Relaxed structures: ZrMoN2

Biaxial strain was applied to ZrMoN2 in the (11-20) plane. Positive strain is tensile. The atoms and the rest of the lattice relaxed, so that the only stress is the imposed one.

ZrMoN2 (P-3m1), +1% biaxial strain in the (11-20) plane, relaxed in PBE (GPAW):
{"group": "C2/m", "cell": {"a": 5.19, "b": 2.946, "c": 5.888, "beta": 90.0}, "sites": [["Mo", "2a", 0, 0, 0], ["N", "4i", 0.1688, 0.5, 0.2371], ["Zr", "2c", 0, 0, 0.5]]}

ZrMoN2 (P-3m1), +2% biaxial strain in the (11-20) plane, relaxed in PBE (GPAW):
{"group": "C2/m", "cell": {"a": 5.242, "b": 2.927, "c": 5.947, "beta": 90.0}, "sites": [["Mo", "2a", 0, 0, 0], ["N", "4i", 0.1708, 0.5, 0.2365], ["Zr", "2c", 0, 0, 0.5]]}

ZrMoN2 (P-3m1), +3% biaxial strain in the (11-20) plane, relaxed in PBE (GPAW):
{"group": "C2/m", "cell": {"a": 5.293, "b": 2.909, "c": 6.005, "beta": 90.0}, "sites": [["Mo", "2a", 0, 0, 0], ["N", "4i", 0.1725, 0.5, 0.2359], ["Zr", "2c", 0, 0, 0.5]]}

ZrMoN2 (P-3m1), +3% biaxial strain in the (11-20) plane, other dimensions held, relaxed in PBE (GPAW):
{"group": "C2/m", "cell": {"a": 5.293, "b": 2.967, "c": 6.005, "beta": 90.0}, "sites": [["Mo", "2a", 0, 0, 0], ["N", "4i", 0.1699, 0.5, 0.2363], ["Zr", "2c", 0, 0, 0.5]]}
